Computed properties of KLaTi2Se6 (P4/mmm)

This crystal was derived from KLaHf2O6 (P4/mmm; itself made from SrTiO3 by substitution) by replacing O by Se, then replacing Hf by Ti.

PBEsol: plane-wave DFT (VASP), gave the structure
PET-OMat-S: machine-learned potential, relaxed for itself
r2SCAN: meta-GGA DFT (our DFT code), relaxed for itself

Computing times, on virtual CPUs of a shared Intel Xeon (Granite Rapids) server
Method | k-points | One run
PBEsol (VASP) | 6×6×3 | not given
r2SCAN (our DFT code) | 6×6×3 | 62 s on 1 CPU
PET-OMat-S | n/a | under 1 s on 1 CPU
One run is the wall time to compute the 10-atom cell from scratch, at fixed geometry with those k-points, plus any analysis of its bands, orbitals and charges, which differs between methods.

A machine-learned potential finds that this structure, once disturbed, distorts and gains at least 83 meV per atom. The density of states is a broadened average over interpolated bands, and can be 20% or more from the value at the Fermi level itself.

data_KLaTi2Se6
_symmetry_space_group_name_H-M 'P4/mmm'
_symmetry_Int_Tables_number 123
_cell_length_a 4.968
_cell_length_b 4.968
_cell_length_c 9.811
_cell_angle_alpha 90
_cell_angle_beta 90
_cell_angle_gamma 90
loop_
_atom_site_label
_atom_site_fract_x
_atom_site_fract_y
_atom_site_fract_z
Se1 0 0.5 0.2777
Se2 0.5 0.5 0
Se3 0.5 0.5 0.5
K1 0 0 0
La1 0 0 0.5
Ti1 0.5 0.5 0.2479

Property | Method and value
Formation energy (eV/atom) | PBEsol gives −1.235, PET-OMat-S gives −1.214, r2SCAN gives −1.433
Volume per atom (Å³) | PBEsol gives 24.21, PET-OMat-S gives 25.47, r2SCAN gives 25.04
Density of states at E_F (states/eV per atom) | PBEsol gives 0.33, r2SCAN gives 0.25

It has no band gap in PBEsol, and the states at the Fermi level are mainly Ti d and Se p.

At 0 K, PET-OMat-S finds it unstable, with imaginary vibration at the zone centre (down to 147i cm⁻¹).